VCoAg (P4/nmm)

This crystal was derived from VCoZn (P4/nmm) by replacing Zn by Ag.

Method
We optimised the atoms and lattice with plane-wave r2SCAN in VASP, keeping the symmetry. We then ran RPA@r2SCAN (VASP) on the result. For comparison we relaxed it with PBEsol (GPAW) and the machine-learned potential MACE-MPA-0.

Computing times, on virtual CPUs of a shared Intel Xeon server
Method | k-points | One run
r2SCAN (VASP) | 13×13×4 | not given
r2SCAN (GPAW) | 13×13×4 | 1.8 min on 8 CPUs
PBEsol (GPAW) | 13×13×4 | 75 s on 6 CPUs
r2SCAN-L (VASP) | 13×13×4 | not given
RPA@r2SCAN (VASP) | n/a | not given
MACE-MPA-0 | n/a | under 1 s on 1 CPU
One run is the wall time to compute the 6-atom cell from scratch, at fixed geometry with those k-points, plus any analysis of its bands, orbitals and charges, which differs between methods. The RPA's time for a cell covers about twenty starts of its program, on the primitive cell and several k-meshes, which count as one run.

The properties listed below are for a state with no moment on Co. The RPA's numerical error is about 5 meV per atom in a crystal with a clear gap and 15 in one without, or at times three times that, so it doesn't resolve smaller differences. Its formation energies count from magnetic elements whose own energies can be 0.1 to 0.2 eV per atom off. The density of states is a broadened average over interpolated bands, and can be 20% or more from the value at the Fermi level itself.

Properties
Property | Method and value
Formation energy (eV/atom) | r2SCAN gives 0.091, PBEsol gives 0.001, RPA@r2SCAN gives 0.061, MACE-MPA-0 gives 0.035
Volume per atom (Å³) | r2SCAN gives 13.52, PBEsol gives 13.25, MACE-MPA-0 gives 13.98
Bulk modulus (GPa) | MACE-MPA-0 gives 125
Density of states at E_F (states/eV per atom) | r2SCAN gives 0.79, PBEsol gives 0.83

It has no band gap in r2SCAN, and the states at the Fermi level are mainly Co d and V d.

Stability
At 0 K, MACE-MPA-0 finds no imaginary vibration in a supercell of 24 atoms. In r2SCAN it is unstable against its elements.

Structure
The crystal is tetragonal (P4/nmm). Its primitive cell in POSCAR format:
VCoAg
1.0
2.8939 0 0
0 0 -2.8939
0 9.688 0
V Co Ag
2 2 2
Direct
0.5 0 0.0835
0 0.5 0.9165
0.5 0 0.7955
0 0.5 0.2045
0.5 0 0.3944
0 0.5 0.6056